Relaxed structures: Sc3Co2Si4

Films of Sc3Co2Si4 with (010) faces were cut to different thicknesses. Each has the bulk's composition, and bare surfaces. Indices refer to the conventional cell of the ordered crystal (C2/m). The in-plane lattice was held at the bulk's, and all atoms relaxed.

Sc3Co2Si4 (C2/m), relaxed in PBEsol:
{"group": "C2/m", "cell": {"a": 9.808, "b": 3.895, "c": 7.421, "beta": 107.82}, "sites": [["Co", "4i", 0.1881, 0.5, 0.368], ["Sc", "2a", 0, 0, 0], ["Sc", "4i", 0.1223, 0.5, 0.6934], ["Si", "4i", 0.0923, 0, 0.4054], ["Si", "4i", 0.2168, 0.5, 0.0785]]}

The (010) surface of Sc3Co2Si4 (C2/m), 3.9 Å film, relaxed in r2SCAN:
18
Lattice="7.4591 0.0221 0 -2.9901 9.4349 0 0 0 14.9473" pbc="T T F"
Sc 4.643 2.006 6.145
Sc -0.174 7.451 6.145
Si -0.235 2.867 6.407
Si 4.704 6.59 6.407
Co 1.964 2.483 6.738
Co 2.505 6.974 6.738
Sc 0 0 6.973
Si 3.351 4.302 7.334
Si 1.118 5.155 7.334
Si 2.613 0.438 7.614
Si 1.856 9.019 7.614
Sc -1.495 4.717 7.974
Co 4 2.257 8.21
Co 0.469 7.2 8.21
Si 6.199 1.872 8.54
Si -1.73 7.585 8.54
Sc 1.321 2.734 8.802
Sc 3.148 6.723 8.802

The (010) surface of Sc3Co2Si4 (C2/m), 3.9 Å film, relaxed in PBEsol:
18
Lattice="7.4209 0.0006 0 -3.0016 9.3375 0 0 0 14.9473" pbc="T T F"
Sc 4.596 1.98 6.146
Sc -0.177 7.358 6.146
Si -0.243 2.873 6.424
Si 4.663 6.465 6.424
Co 1.951 2.463 6.725
Co 2.468 6.875 6.725
Sc 0 0 6.892
Si 3.347 4.267 7.31
Si 1.072 5.071 7.31
Si 2.573 0.403 7.637
Si 1.847 8.935 7.637
Sc -1.501 4.669 8.055
Co 3.969 2.206 8.222
Co 0.451 7.132 8.222
Si 6.163 1.796 8.523
Si -1.744 7.542 8.523
Sc 1.324 2.689 8.802
Sc 3.095 6.649 8.802

The (010) surface of Sc3Co2Si4 (C2/m), 5.8 Å film, relaxed in r2SCAN:
27
Lattice="7.4591 0.0221 0 -2.9901 9.4349 0 0 0 16.8946" pbc="T T F"
Si -0.083 2.183 6.384
Si 3.144 3.813 6.449
Si 1.325 5.645 6.449
Si 4.552 7.274 6.384
Sc 4.784 1.249 6.459
Sc -0.315 8.208 6.459
Co 2.142 1.785 6.635
Co 2.327 7.672 6.635
Sc -1.495 4.717 6.692
Sc 0 0 8.447
Si 2.773 0.84 8.447
Si 6.135 2.579 8.447
Co 3.888 2.931 8.447
Sc 1.219 3.558 8.447
Sc 3.25 5.899 8.447
Co 0.581 6.526 8.447
Si -1.666 6.878 8.447
Si 1.696 8.617 8.447
Sc -1.495 4.717 10.203
Co 2.142 1.785 10.26
Co 2.327 7.672 10.26
Sc 4.784 1.249 10.436
Si 3.144 3.813 10.446
Si 1.325 5.645 10.446
Sc -0.315 8.208 10.436
Si -0.083 2.183 10.51
Si 4.552 7.274 10.51

The (010) surface of Sc3Co2Si4 (C2/m), 5.8 Å film, relaxed in PBEsol:
27
Lattice="7.4209 0.0006 0 -3.0016 9.3375 0 0 0 16.8946" pbc="T T F"
Si -0.073 2.169 6.374
Si 4.493 7.169 6.374
Sc 4.768 1.21 6.476
Si 3.14 3.781 6.465
Si 1.279 5.557 6.465
Sc -0.348 8.128 6.476
Co 2.136 1.758 6.626
Co 2.283 7.58 6.626
Sc -1.501 4.669 6.729
Sc 0 0 8.447
Si 2.75 0.812 8.447
Si 6.109 2.516 8.447
Co 3.876 2.897 8.447
Sc 1.217 3.497 8.447
Sc 3.202 5.841 8.447
Co 0.543 6.442 8.447
Si -1.69 6.822 8.447
Si 1.669 8.526 8.447
Sc -1.501 4.669 10.165
Co 2.136 1.758 10.269
Co 2.283 7.58 10.269
Sc 4.768 1.21 10.419
Si 3.14 3.781 10.43
Si 1.279 5.557 10.43
Sc -0.348 8.128 10.419
Si -0.073 2.169 10.521
Si 4.493 7.169 10.521

The (010) surface of Sc3Co2Si4 (C2/m), 7.8 Å film, relaxed in r2SCAN:
36
Lattice="7.4591 0.0221 0 -2.9901 9.4349 0 0 0 18.8418" pbc="T T F"
Si -0.119 2.181 6.414
Si 3.121 3.805 6.389
Si 1.348 5.652 6.389
Si 4.588 7.276 6.414
Sc 4.766 1.224 6.487
Sc -0.297 8.233 6.487
Co 2.114 1.789 6.635
Sc -1.495 4.717 6.638
Co 2.355 7.668 6.635
Sc 0 0 8.399
Si 6.059 2.632 8.425
Co 3.826 2.966 8.397
Sc 1.179 3.578 8.426
Sc 3.29 5.879 8.426
Co 0.643 6.492 8.397
Si -1.59 6.825 8.425
Si 2.752 0.886 8.472
Si 1.717 8.571 8.472
Sc 4.785 1.162 10.416
Co 2.138 1.774 10.445
Si -0.095 2.108 10.417
Si 3.212 3.853 10.37
Sc -1.495 4.717 10.443
Si 1.257 5.604 10.37
Si 4.564 7.349 10.417
Co 2.331 7.683 10.445
Sc -0.316 8.295 10.416
Sc 0 0 12.204
Co 3.85 2.951 12.207
Co 0.619 6.506 12.207
Si 6.083 2.558 12.428
Sc 1.198 3.515 12.354
Sc 3.271 5.942 12.354
Si -1.614 6.899 12.428
Si 2.843 0.935 12.453
Si 1.626 8.523 12.453

The (010) surface of Sc3Co2Si4 (C2/m), 7.8 Å film, relaxed in PBEsol:
36
Lattice="7.4209 0.0006 0 -3.0016 9.3375 0 0 0 18.8418" pbc="T T F"
Si -0.111 2.153 6.411
Si 3.11 3.77 6.395
Si 1.31 5.569 6.395
Si 4.531 7.185 6.411
Sc 4.745 1.187 6.499
Sc -0.326 8.151 6.499
Co 2.105 1.752 6.638
Co 2.314 7.586 6.638
Sc -1.501 4.669 6.673
Sc 0 0 8.424
Si 6.024 2.58 8.427
Co 3.804 2.93 8.395
Sc 1.166 3.523 8.427
Sc 3.254 5.815 8.427
Co 0.615 6.408 8.395
Si -1.604 6.759 8.427
Si 2.735 0.856 8.483
Si 1.684 8.482 8.483
Sc 4.754 1.146 10.415
Co 2.116 1.739 10.446
Si -0.104 2.09 10.415
Si 3.185 3.814 10.359
Sc -1.501 4.669 10.418
Si 1.235 5.524 10.359
Si 4.523 7.248 10.415
Co 2.304 7.599 10.446
Sc -0.335 8.192 10.415
Sc 0 0 12.168
Co 3.815 2.917 12.204
Co 0.604 6.421 12.204
Sc 1.175 3.482 12.343
Sc 3.244 5.856 12.343
Si 2.81 0.9 12.447
Si 6.032 2.517 12.431
Si -1.612 6.822 12.431
Si 1.609 8.438 12.447
